Relaxed structures: Mg8In

In Mg8In, every Mg atom was replaced by Al or Ag. Each began in the structure of Mg8In, and the atoms and the lattice relaxed within its symmetry.

Mg8In (I4/mmm), relaxed in mBEEF (VASP):
{"group": "I4/mmm", "cell": {"a": 9.486, "c": 4.471}, "sites": [["In", "2a", 0, 0, 0], ["Mg", "8h", 0.167, 0.167, 0.5], ["Mg", "8i", 0, 0.332, 0]]}

Al8In (I4/mmm), relaxed in PBEsol (VASP):
{"group": "I4/mmm", "cell": {"a": 8.75, "c": 4.057}, "sites": [["Al", "8h", 0.1732, 0.1732, 0.5], ["Al", "8i", 0, 0.3392, 0], ["In", "2a", 0, 0, 0]]}

Al8In (I4/mmm), relaxed in mBEEF (VASP):
{"group": "I4/mmm", "cell": {"a": 8.754, "c": 4.014}, "sites": [["Al", "8h", 0.1745, 0.1745, 0.5], ["Al", "8i", 0, 0.3401, 0], ["In", "2a", 0, 0, 0]]}

Ag8In (I4/mmm), relaxed in mBEEF (VASP):
{"group": "I4/mmm", "cell": {"a": 8.794, "c": 4.155}, "sites": [["Ag", "8h", 0.1682, 0.1682, 0.5], ["Ag", "8i", 0, 0.3356, 0], ["In", "2a", 0, 0, 0]]}
